Relaxed structures: SiSe2

In SiSe2, a fraction x of the Se atoms was replaced by Te. Every composition used one cell of 12 atoms with 8 of these sites, and the atoms and the lattice relaxed.

SiSe2 (started in C2/c), relaxed in rVV10 (our DFT code) (doubtful: it relaxed to a cell whose proportions differ from the given one's by over 8%):
{"group": "Ibam", "cell": {"a": 5.93, "b": 9.598, "c": 5.937}, "sites": [["Se", "8j", 0.2212, 0.1258, 0], ["Si", "4a", 0, 0, 0.25]]}

SiTe2 (C2/c), relaxed in r2SCAN+D3(BJ) (our DFT code) (doubtful):
{"group": "C2/c", "cell": {"a": 8.924, "b": 9.64, "c": 6.452, "beta": 131.3}, "sites": [["Si", "4e", 0, 0.0019, 0.75], ["Te", "8f", 0.2203, 0.1304, 0.2035]]}

SiTe2 (C2/c), relaxed in rVV10 (our DFT code) (doubtful: it relaxed to a cell whose proportions differ from the given one's by over 8%):
{"group": "C2/c", "cell": {"a": 8.676, "b": 9.755, "c": 6.545, "beta": 131.18}, "sites": [["Si", "4e", 0, 0.0026, 0.75], ["Te", "8f", 0.2314, 0.1311, 0.2057]]}

SiTe2 (C2/c), relaxed in HSE06+D3 (VASP):
{"group": "C2/c", "cell": {"a": 8.553, "b": 10.226, "c": 6.473, "beta": 129.91}, "sites": [["Si", "4e", 0, 0.0017, 0.75], ["Te", "8f", 0.2186, 0.1254, 0.1876]]}

SiTe2 (C2/c), relaxed in LDA (CP2K):
{"group": "C2/c", "cell": {"a": 8.354, "b": 9.559, "c": 6.433, "beta": 130.44}, "sites": [["Si", "4e", 0, 0.0028, 0.75], ["Te", "8f", 0.2342, 0.1304, 0.2008]]}
